Orthorhombic Nb3WC4 from first principles

Nb3WC4 was built from Nb3WN4 (Pmm2; itself made from NbN by substitution) by replacing N by C.

VASP relaxed the cell in PBE, with PBE PAW potentials (C, Nb_sv, W_sv), a 520 eV cutoff, Gaussian smearing of 0.1 eV. A copy was also relaxed with the machine-learned potential PET-OMat-S.

Computing times, on virtual CPUs of a shared server
Method | k-points | One run
PBE (VASP) | 13×7×8 | 4.4 min on 2 CPUs
PET-OMat-S | n/a | under 1 s on 1 CPU
One run is the wall time to compute the 8-atom cell from scratch, at fixed geometry with those k-points, plus any analysis of its bands, orbitals and charges, which differs between methods.

The density of states is a broadened average over interpolated bands, and can be 20% or more from the value at the Fermi level itself. The formation energy's elemental references include diamond-cubic C.

data_Nb3WC4
_symmetry_space_group_name_H-M 'Pmm2'
_symmetry_Int_Tables_number 25
_cell_length_a 3.014
_cell_length_b 5.743
_cell_length_c 5.234
_cell_angle_alpha 90
_cell_angle_beta 90
_cell_angle_gamma 90
loop_
_atom_site_label
_atom_site_fract_x
_atom_site_fract_y
_atom_site_fract_z
C1 0 0.2513 0.6606
C2 0.5 0.2382 0.1725
Nb1 0.5 0 0.8297
Nb2 0.5 0.5 0.8345
Nb3 0 0.5 0.3339
W1 0 0 0.3357

Property | Method and value
Formation energy (eV/atom) | PBE gives −0.196, PET-OMat-S gives −0.174
Volume per atom (Å³) | PBE gives 11.33, PET-OMat-S gives 11.43
Bulk modulus (GPa) | PET-OMat-S gives 298
Density of states at E_F (states/eV per atom) | PBE gives 0.65

It has no band gap in PBE, and the states at the Fermi level are mainly Nb d.

At 0 K, PET-OMat-S finds no imaginary vibration in a supercell of 32 atoms.